Relaxed structures: In3AlAs2Sb2

In In3AlAs2Sb2, every As atom was replaced by N or P. Each began in the structure of In3AlAs2Sb2, and the atoms and the lattice relaxed within its symmetry.

In3AlAs2Sb2 (P3m1), relaxed in MS0 (VASP):
{"group": "P3m1", "cell": {"a": 4.385, "c": 14.495}, "sites": [["Al", "1b", "1/3", "2/3", 0.001], ["As", "1b", "1/3", "2/3", 0.1718], ["As", "1c", "2/3", "1/3", 0.9536], ["In", "1b", "1/3", "2/3", 0.5014], ["In", "1c", "2/3", "1/3", 0.2315], ["In", "1c", "2/3", "1/3", 0.7703], ["Sb", "1b", "1/3", "2/3", 0.6949], ["Sb", "1c", "2/3", "1/3", 0.4264]]}

In3AlP2Sb2 (P3m1), relaxed in PBEsol (VASP):
{"group": "P3m1", "cell": {"a": 4.292, "c": 14.228}, "sites": [["Al", "1b", "1/3", "2/3", 0.0012], ["In", "1b", "1/3", "2/3", 0.5018], ["In", "1c", "2/3", "1/3", 0.2229], ["In", "1c", "2/3", "1/3", 0.7793], ["P", "1b", "1/3", "2/3", 0.1684], ["P", "1c", "2/3", "1/3", 0.9586], ["Sb", "1b", "1/3", "2/3", 0.6978], ["Sb", "1c", "2/3", "1/3", 0.421]]}

In3AlP2Sb2 (P3m1), relaxed in MS0 (VASP):
{"group": "P3m1", "cell": {"a": 4.298, "c": 14.308}, "sites": [["Al", "1b", "1/3", "2/3", 0.0021], ["In", "1b", "1/3", "2/3", 0.5018], ["In", "1c", "2/3", "1/3", 0.2257], ["In", "1c", "2/3", "1/3", 0.7771], ["P", "1b", "1/3", "2/3", 0.1683], ["P", "1c", "2/3", "1/3", 0.9569], ["Sb", "1b", "1/3", "2/3", 0.6969], ["Sb", "1c", "2/3", "1/3", 0.4223]]}

In3AlP2Sb2 (P3m1), held on the lattice of In3AlAs2Sb2, relaxed in r2SCAN (VASP):
{"group": "P3m1", "cell": {"a": 4.39, "c": 14.518}, "sites": [["Al", "1b", "1/3", "2/3", 0.0028], ["In", "1b", "1/3", "2/3", 0.5012], ["In", "1c", "2/3", "1/3", 0.2236], ["In", "1c", "2/3", "1/3", 0.7777], ["P", "1b", "1/3", "2/3", 0.1681], ["P", "1c", "2/3", "1/3", 0.957], ["Sb", "1b", "1/3", "2/3", 0.6981], ["Sb", "1c", "2/3", "1/3", 0.4224]]}

In3AlP2Sb2 (P3m1), held on the lattice of In3AlAs2Sb2, relaxed in PBEsol (VASP):
{"group": "P3m1", "cell": {"a": 4.376, "c": 14.431}, "sites": [["Al", "1b", "1/3", "2/3", 0.0018], ["In", "1b", "1/3", "2/3", 0.5013], ["In", "1c", "2/3", "1/3", 0.2225], ["In", "1c", "2/3", "1/3", 0.7786], ["P", "1b", "1/3", "2/3", 0.1686], ["P", "1c", "2/3", "1/3", 0.9578], ["Sb", "1b", "1/3", "2/3", 0.6984], ["Sb", "1c", "2/3", "1/3", 0.422]]}

In3AlP2Sb2 (P3m1), held on the lattice of In3AlAs2Sb2, relaxed in MS0 (VASP):
{"group": "P3m1", "cell": {"a": 4.385, "c": 14.494}, "sites": [["Al", "1b", "1/3", "2/3", 0.0026], ["In", "1b", "1/3", "2/3", 0.5013], ["In", "1c", "2/3", "1/3", 0.2249], ["In", "1c", "2/3", "1/3", 0.7764], ["P", "1b", "1/3", "2/3", 0.1684], ["P", "1c", "2/3", "1/3", 0.9564], ["Sb", "1b", "1/3", "2/3", 0.6977], ["Sb", "1c", "2/3", "1/3", 0.4232]]}
